Relaxed structures: Mg2GaAl2

In Mg2GaAl2, every Ga atom was replaced by Zn, In or Tl. Each began in the structure of Mg2GaAl2, and the atoms and the lattice relaxed within its symmetry.

Mg2GaAl2 (P2/m), relaxed in PBEsol (VASP):
{"group": "P2/m", "cell": {"a": 4.374, "b": 3.048, "c": 7.283, "beta": 107.14}, "sites": [["Al", "2n", 0.1977, 0.5, 0.3941], ["Ga", "1b", 0, 0.5, 0], ["Mg", "2m", 0.3901, 0, 0.7822]]}

Mg2GaAl2 (P2/m), relaxed in LDA (our DFT code):
{"group": "P2/m", "cell": {"a": 4.324, "b": 3.015, "c": 7.208, "beta": 107.14}, "sites": [["Al", "2n", 0.1974, 0.5, 0.3936], ["Ga", "1b", 0, 0.5, 0], ["Mg", "2m", 0.3905, 0, 0.7831]]}

Mg2GaAl2 (P2/m), relaxed in HSE06 (our DFT code) (doubtful: differences from other cells or methods may come from unequal k-meshes, smearings or other settings):
{"group": "P2/m", "cell": {"a": 4.414, "b": 2.99, "c": 7.422, "beta": 105.9}, "sites": [["Al", "2n", 0.2008, 0.5, 0.3955], ["Ga", "1b", 0, 0.5, 0], ["Mg", "2m", 0.3863, 0, 0.7827]]}

Mg2GaAl2 (P2/m), relaxed in HSEsol+SOC (our DFT code) (doubtful: differences from other cells or methods may come from unequal k-meshes, smearings or other settings):
{"group": "P2/m", "cell": {"a": 4.39, "b": 2.969, "c": 7.366, "beta": 105.95}, "sites": [["Al", "2n", 0.2004, 0.5, 0.3949], ["Ga", "1b", 0, 0.5, 0], ["Mg", "2m", 0.3866, 0, 0.7836]]}

Mg2ZnAl2 (P2/m), relaxed in LDA (our DFT code) (doubtful: the k-mesh, or the interpolation on it, may be too coarse):
{"group": "P2/m", "cell": {"a": 4.51, "b": 2.875, "c": 7.09, "beta": 107.61}, "sites": [["Al", "2n", 0.199, 0.5, 0.3931], ["Mg", "2m", 0.3875, 0, 0.7843], ["Zn", "1b", 0, 0.5, 0]]}

Mg2ZnAl2 (P2/m), relaxed in HSE06 (our DFT code) (doubtful: the k-mesh, or the interpolation on it, may be too coarse):
{"group": "P2/m", "cell": {"a": 4.477, "b": 3.052, "c": 7.14, "beta": 106.6}, "sites": [["Al", "2n", 0.1993, 0.5, 0.3929], ["Mg", "2m", 0.3841, 0, 0.7811], ["Zn", "1b", 0, 0.5, 0]]}

Mg2ZnAl2 (P2/m), relaxed in HSEsol+SOC (our DFT code) (doubtful: the k-mesh, or the interpolation on it, may be too coarse):
{"group": "P2/m", "cell": {"a": 4.45, "b": 3.028, "c": 7.088, "beta": 106.58}, "sites": [["Al", "2n", 0.1993, 0.5, 0.3924], ["Mg", "2m", 0.3841, 0, 0.782], ["Zn", "1b", 0, 0.5, 0]]}

Mg2InAl2 (P2/m), relaxed in LDA (our DFT code):
{"group": "P2/m", "cell": {"a": 4.405, "b": 3.09, "c": 7.482, "beta": 106.85}, "sites": [["Al", "2n", 0.2007, 0.5, 0.4008], ["In", "1b", 0, 0.5, 0], ["Mg", "2m", 0.3848, 0, 0.7707]]}

Mg2InAl2 (P2/m), relaxed in HSE06 (our DFT code) (doubtful: differences from other cells or methods may come from unequal k-meshes, smearings or other settings):
{"group": "P2/m", "cell": {"a": 4.488, "b": 3.059, "c": 7.75, "beta": 105.79}, "sites": [["Al", "2n", 0.203, 0.5, 0.4028], ["In", "1b", 0, 0.5, 0], ["Mg", "2m", 0.3811, 0, 0.7675]]}

Mg2InAl2 (P2/m), relaxed in HSEsol+SOC (our DFT code) (doubtful: differences from other cells or methods may come from unequal k-meshes, smearings or other settings):
{"group": "P2/m", "cell": {"a": 4.464, "b": 3.035, "c": 7.687, "beta": 105.84}, "sites": [["Al", "2n", 0.2029, 0.5, 0.4024], ["In", "1b", 0, 0.5, 0], ["Mg", "2m", 0.3819, 0, 0.7692]]}

Mg2TlAl2 (started in P2/m), relaxed in LDA (our DFT code):
{"group": "Cmmm", "cell": {"a": 4.412, "b": 14.424, "c": 3.139}, "sites": [["Al", "4j", 0, 0.2014, 0.5], ["Mg", "4i", 0, 0.3831, 0], ["Tl", "2d", 0, 0, 0.5]]}

Mg2TlAl2 (P2/m), relaxed in HSE06 (our DFT code) (doubtful: differences from other cells or methods may come from unequal k-meshes, smearings or other settings):
{"group": "P2/m", "cell": {"a": 4.492, "b": 3.115, "c": 7.81, "beta": 105.68}, "sites": [["Al", "2n", 0.2045, 0.5, 0.4049], ["Mg", "2m", 0.3798, 0, 0.7648], ["Tl", "1b", 0, 0.5, 0]]}

Mg2TlAl2 (P2/m), relaxed in HSEsol+SOC (our DFT code) (doubtful: differences from other cells or methods may come from unequal k-meshes, smearings or other settings):
{"group": "P2/m", "cell": {"a": 4.452, "b": 3.087, "c": 7.708, "beta": 105.75}, "sites": [["Al", "2n", 0.2041, 0.5, 0.4037], ["Mg", "2m", 0.3812, 0, 0.7682], ["Tl", "1b", 0, 0.5, 0]]}
